Crystal record: MgTa2Zr (P4mm)

This crystal was built from MgHf2Zr (P4mm) by replacing Hf by Ta.

The geometry is from r2SCAN (our DFT code, 500 eV cutoff) under symmetry constraints. Values from PBEsol (our DFT code) follow a separate relaxation.

Computing times, on virtual CPUs of a shared AMD EPYC server
Method | k-points | One run
r2SCAN (our DFT code) | 11×11×4 | 32 s on 1 CPU
PBEsol (our DFT code) | 11×11×4 | 23 s on 1 CPU
r2SCAN-L (VASP) | 11×11×4 | not given
LAK (VASP) | 11×11×4 | not given
sX-LDA (VASP) | 10×10×4 | not given
HSE06 (our DFT code) | 9×9×3 | 47 s on 2 CPUs
One run is the wall time to compute the 4-atom cell from scratch, at fixed geometry with those k-points, plus any analysis of its bands, orbitals and charges, which differs between methods. sX-LDA (VASP) takes its exact exchange from every second k-point along each axis.

A machine-learned potential finds that this structure, once disturbed, distorts and gains at least 67 meV per atom. The plasma energy is the unscreened one, from the bands' slopes on the Fermi surface, which was sampled on a fine grid of its own, and not on the k-mesh. It is not the plasmon's energy, which is shifted by transitions between bands. Among metals that have been measured, Drude fits to optical data mostly come within 10% of such values for simple and noble metals. They are up to about 40% lower for transition metals and their compounds, and lower still for strongly correlated ones. The mean over directions is a root mean square, and can be far from the value in any one direction: here the values in the basal plane and along c differ by a factor of up to 1.9. Spin-orbit coupling can matter with Ta: in tests on metals with 5d elements, it lowered the plasma energy by 5% typically and 17% at most. The product ρλ of resistivity and mean free path follows from the Fermi surface alone, which was sampled on a fine grid of its own, and not on the k-mesh. It assumes one mean free path λ for all electrons, and gives neither ρ nor λ by itself. The smaller it is, the less resistivity a thin film's or wire's surfaces add. As a guide to real films it is rough: among metals that have been measured, fits to resistivity against thickness match it for some, and are larger for most, at times tenfold. The mean over directions is a harmonic one, and can be far from the value in any one direction: here the values in the basal plane and along c differ by a factor of up to 3.6. Spin-orbit coupling can matter with Ta: in tests on W and Pt, it raised ρλ by 10 to 25%.

Method | Formation energy (eV/atom) | Volume per atom (Å³) | Drude plasma energy (mean over directions), in eV | Resistivity times mean free path, ρλ (mean over directions), in 10⁻¹⁶ Ω m²
r2SCAN | 0.189 | 19.89 | 4.57 | 10.3
PBEsol | 0.188 | 19.39 | 4.69 | 10.1

It has no band gap in r2SCAN, and the states at the Fermi level are mainly Ta d and Zr d. It has none in sX-LDA or HSE06 either.

At 0 K, PBEsol finds it unstable against strain. In r2SCAN it is unstable against its elements.

data_MgTa2Zr
_symmetry_space_group_name_H-M 'P4mm'
_symmetry_Int_Tables_number 99
_cell_length_a 2.857
_cell_length_b 2.857
_cell_length_c 9.752
_cell_angle_alpha 90
_cell_angle_beta 90
_cell_angle_gamma 90
loop_
_atom_site_label
_atom_site_fract_x
_atom_site_fract_y
_atom_site_fract_z
Mg1 0 0 0.0087
Zr1 0.5 0.5 0.735
Ta1 0 0 0.4917
Ta2 0.5 0.5 0.2561